Relaxed structures from a DFT study of SnO2 (P42/mnm) with Cl on 1.04% of the O sites (5.7×10²⁰ cm⁻³); periodic array of neutral dopants, at the undoped r2SCAN lattice

They can include metastable forms, forms that only their symmetry keeps from distorting, and reference structures, such as a clean host or a free molecule. Many lattices were held, and may come from another functional.

A doped cell (1 Cl, 95 O and 48 Sn atoms), relaxed in r2SCAN on the undoped crystal's lattice:
144
Lattice="-9.5187 9.5187 0 -9.5187 -9.5187 0 9.5187 0 9.6027" pbc="T T T"
Cl -8.119 -8.119 0
O -10.924 -6.246 0
O -6.199 -6.199 0
Sn -14.271 -4.752 0
Sn -9.502 -4.754 0
Sn -4.757 -4.757 0
O -12.82 -3.301 0
O -8.051 -3.309 0
O -3.345 -3.345 0
O -1.612 -1.612 0
O -10.972 -1.453 0
O -6.202 -1.48 0
O -15.765 -1.405 0
Sn -0.259 -0.259 0
Sn -14.273 0.017 0
Sn -9.517 0.002 0
Sn -4.765 -0.013 0
O -3.301 1.44 0
O -12.828 1.468 0
O -8.062 1.457 0
O -10.999 3.317 0
O -6.204 3.315 0
Sn -9.532 4.754 0
O -8.078 6.217 0
O -8.527 -5.649 1.618
O -5.701 -3.868 1.628
O -10.437 -3.844 1.597
Sn -11.897 -2.378 1.592
Sn -7.139 -2.383 1.608
Sn -2.446 -2.446 1.647
O -13.362 -0.919 1.597
O -8.592 -0.929 1.596
O -3.847 -0.949 1.606
O -10.447 0.927 1.596
O -5.682 0.923 1.594
O -0.986 0.851 1.585
O -15.168 0.992 1.618
Sn -11.902 2.38 1.608
Sn -7.132 2.387 1.582
Sn -2.382 2.374 1.596
O -13.387 3.818 1.628
O -8.596 3.837 1.594
O -3.82 3.841 1.59
O -10.467 5.671 1.606
O -5.678 5.699 1.59
Sn -7.144 7.137 1.596
O -8.668 8.533 1.585
Sn -6.961 -6.961 1.762
Sn -9.518 -4.753 3.208
Sn -4.725 -4.725 3.248
O -8.065 -3.297 3.216
O -6.209 -1.457 3.204
O -1.463 -1.463 3.199
O -10.965 -1.447 3.182
Sn -14.272 0.001 3.208
Sn -9.52 -0.001 3.193
Sn -4.758 0.002 3.199
Sn 0.008 0.008 3.194
O -8.072 1.447 3.159
O -12.816 1.453 3.216
O -3.307 1.459 3.199
O 1.486 1.486 3.194
O -10.976 3.309 3.204
O -6.211 3.308 3.177
O -1.42 3.278 3.181
Sn -9.517 4.761 3.199
Sn -4.752 4.766 3.184
O -8.06 6.211 3.199
O -3.294 6.224 3.189
O -6.241 8.099 3.181
O -3.305 -3.305 3.254
O -6.157 -6.157 3.368
Sn -7.165 2.354 4.736
Sn -2.369 -7.137 4.811
O -3.798 -5.662 4.834
O -5.662 -3.798 4.834
O -0.926 -3.834 4.803
Sn -11.875 -2.357 4.776
Sn -7.137 -2.369 4.811
Sn -2.357 -2.357 4.827
Sn 2.382 -2.369 4.792
O -8.589 -0.909 4.806
O -3.834 -0.926 4.803
O 0.93 -0.909 4.797
O -10.428 0.93 4.806
O -5.693 0.92 4.792
O -0.909 0.93 4.797
O 3.826 0.92 4.811
Sn -2.369 2.382 4.792
O -8.598 3.826 4.792
O 0.92 3.826 4.811
O -3.798 3.856 4.769
O -5.662 5.72 4.769
O -0.926 5.685 4.8
O -3.834 8.593 4.8
Sn 2.354 2.354 4.867
O -6.157 3.361 6.235
O -3.305 6.214 6.349
O -3.308 -8.06 6.404
O -6.211 -6.211 6.426
O -1.42 -6.241 6.421
Sn -4.752 -4.752 6.418
Sn 0.001 -4.754 6.395
O -8.06 -3.308 6.404
O -3.294 -3.294 6.414
O 1.453 -3.297 6.387
O -10.982 -1.463 6.404
O 3.309 -1.457 6.399
O -6.241 -1.42 6.421
O -1.447 -1.447 6.421
Sn -9.511 0.008 6.409
Sn -4.754 0.001 6.395
Sn -0.001 -0.001 6.41
Sn 4.761 0.002 6.404
O 1.447 1.447 6.443
O -8.032 1.486 6.408
O -3.297 1.453 6.387
O -1.457 3.309 6.399
Sn -4.725 4.793 6.355
Sn 0.002 4.761 6.404
Sn -6.961 2.557 7.84
O -0.986 -8.668 8.018
Sn -2.382 -7.144 8.006
O -3.82 -5.678 8.013
O 0.992 -5.649 7.984
O 3.818 -3.868 7.975
O -5.678 -3.82 8.013
O -0.919 -3.844 8.006
Sn -7.144 -2.382 8.006
Sn -2.378 -2.378 8.011
Sn 2.38 -2.383 7.995
O -8.668 -0.986 8.018
O -3.844 -0.919 8.006
O 0.927 -0.929 8.006
O 5.671 -0.949 7.997
O -0.929 0.927 8.006
O 3.837 0.923 8.009
O -5.649 0.992 7.984
Sn -2.383 2.38 7.995
Sn 2.387 2.387 8.021
O -3.868 3.818 7.975
O 0.923 3.837 8.009
O -0.949 5.671 7.997
Sn -2.446 7.072 7.956

A doped cell (1 Cl, 95 O and 48 Sn atoms), relaxed in r2SCAN on the undoped crystal's lattice:
144
Lattice="-9.5187 9.5187 0 -9.5187 -9.5187 0 9.5187 0 9.6027" pbc="T T T"
O -10.933 -6.24 0
O -6.21 -6.189 0
Sn -9.505 -4.755 0
Sn -4.757 -4.758 0
Sn -14.275 -4.748 0
O -12.816 -3.306 0
O -8.048 -3.316 0
O -1.622 -1.598 0
O -10.972 -1.454 0
O -6.205 -1.478 0
O -15.764 -1.403 0
Sn -0.276 -0.238 0
Sn -14.267 0.018 0
Sn -9.516 0.001 0
Sn -4.765 -0.013 0
Cl -17.514 1.273 0
O -3.293 1.432 0
O -12.818 1.464 0
O -8.06 1.455 0
O -10.999 3.319 0
O -6.207 3.317 0
Sn -9.531 4.753 0
O -12.859 6.171 0
O -8.073 6.211 0
O -8.543 -5.672 1.611
O -5.699 -3.866 1.627
O -10.434 -3.842 1.598
Sn -11.897 -2.38 1.592
Sn -7.138 -2.384 1.607
Sn -2.445 -2.446 1.646
O -3.85 -0.95 1.606
O -13.363 -0.923 1.597
O -8.594 -0.932 1.597
O -10.444 0.928 1.597
O -5.679 0.925 1.594
O -0.969 0.874 1.585
O -15.144 1.007 1.625
Sn -11.901 2.38 1.608
Sn -7.132 2.387 1.582
Sn -2.385 2.379 1.597
O -13.39 3.814 1.627
O -8.598 3.834 1.595
O -3.826 3.84 1.59
O -10.463 5.676 1.605
O -5.677 5.704 1.592
Sn -7.15 7.138 1.596
O -8.689 8.518 1.585
Sn -6.967 -6.961 1.76
Sn -9.517 -4.756 3.208
Sn -4.726 -4.727 3.246
O -8.06 -3.306 3.213
O -6.213 -1.455 3.203
O -1.47 -1.456 3.198
O -10.967 -1.445 3.182
Sn -14.269 0.001 3.208
Sn -9.52 -0.001 3.194
Sn -4.758 0.002 3.198
Sn 0.01 0.006 3.194
O -12.808 1.45 3.218
O -8.069 1.444 3.161
O -3.303 1.455 3.198
O 1.493 1.479 3.194
O -10.977 3.312 3.204
O -6.214 3.31 3.177
O -1.427 3.284 3.183
Sn -9.517 4.761 3.199
Sn -4.754 4.767 3.185
O -8.057 6.208 3.201
O -3.291 6.221 3.19
O -6.246 8.104 3.18
O -3.302 -3.308 3.253
O -6.166 -6.15 3.364
Sn -7.163 2.353 4.738
Sn -2.368 -7.137 4.811
O -3.804 -5.667 4.833
O -10.441 -3.831 4.8
O -5.66 -3.796 4.833
O -0.922 -3.831 4.803
Sn -11.875 -2.357 4.777
Sn -7.136 -2.369 4.81
Sn -2.357 -2.357 4.826
Sn 2.382 -2.369 4.792
O -8.591 -0.914 4.804
O -3.837 -0.93 4.802
O 0.927 -0.914 4.798
O -10.423 0.933 4.807
O -5.688 0.924 4.792
O -0.904 0.933 4.795
O 3.831 0.924 4.811
Sn -2.368 2.382 4.792
O -8.602 3.821 4.794
O 0.917 3.821 4.809
O -3.804 3.852 4.77
O -5.66 5.723 4.77
O -3.837 8.589 4.801
Sn 2.356 2.353 4.865
O -6.166 3.369 6.239
O -3.303 -8.064 6.405
O -6.214 -6.209 6.425
O -1.427 -6.234 6.42
Sn -4.754 -4.752 6.418
Sn 0.001 -4.756 6.395
O -8.057 -3.311 6.401
O -3.291 -3.298 6.413
O 1.459 -3.306 6.389
O -10.988 -1.456 6.405
O 3.306 -1.455 6.399
O -6.246 -1.414 6.423
O -1.448 -1.445 6.421
Sn -9.509 0.006 6.408
Sn -4.75 0.001 6.394
Sn -0.001 -0.001 6.409
Sn 4.761 0.002 6.404
O -3.289 1.45 6.385
O 1.45 1.444 6.442
O -8.025 1.479 6.409
O -1.459 3.312 6.399
Sn -4.726 4.792 6.356
Sn 0.002 4.761 6.404
O -3.302 6.21 6.35
Sn -6.967 2.558 7.843
O -0.969 -8.645 8.017
Sn -2.385 -7.14 8.006
O -3.826 -5.678 8.013
O 0.975 -5.672 7.992
O 3.82 -3.866 7.976
O -5.677 -3.815 8.011
O -0.915 -3.842 8.005
Sn -7.15 -2.38 8.006
Sn -2.378 -2.38 8.011
Sn 2.38 -2.384 7.996
O -8.689 -1.001 8.018
O 5.669 -0.95 7.997
O -3.844 -0.923 8.006
O 0.925 -0.932 8.006
O -0.925 0.928 8.006
O 3.839 0.925 8.009
O -5.625 1.007 7.978
Sn -2.382 2.38 7.994
Sn 2.387 2.387 8.021
O -3.871 3.814 7.976
O 0.92 3.834 8.007
O -0.944 5.676 7.998
Sn -2.445 7.073 7.957
